Relaxed structures: WB

In WB, every W atom was replaced by Cr or Mo. Each began in the structure of WB, and the atoms and the lattice relaxed within its symmetry.

WB (I41/amd), relaxed in PBEsol (VASP):
{"group": "I4_1/amd", "origin": 2, "cell": {"a": 3.122, "c": 16.872}, "sites": [["B", "8e", 0, 0.25, 0.0313], ["W", "8e", 0, 0.25, 0.178]]}

MoB (I41/amd), relaxed in PBEsol (VASP):
{"group": "I4_1/amd", "origin": 2, "cell": {"a": 3.104, "c": 16.897}, "sites": [["B", "8e", 0, 0.25, 0.0305], ["Mo", "8e", 0, 0.25, 0.1781]]}

CrB (I41/amd), held on the lattice of WB, relaxed in PBEsol (VASP):
{"group": "I4_1/amd", "origin": 2, "cell": {"a": 3.122, "c": 16.872}, "sites": [["B", "8e", 0, 0.25, 0.0304], ["Cr", "8e", 0, 0.25, 0.1804]]}

CrB (I41/amd), held on the lattice of WB, relaxed in PBE (Quantum ESPRESSO):
{"group": "I4_1/amd", "origin": 2, "cell": {"a": 3.142, "c": 16.985}, "sites": [["B", "8e", 0, 0.25, 0.0298], ["Cr", "8e", 0, 0.25, 0.1804]]}
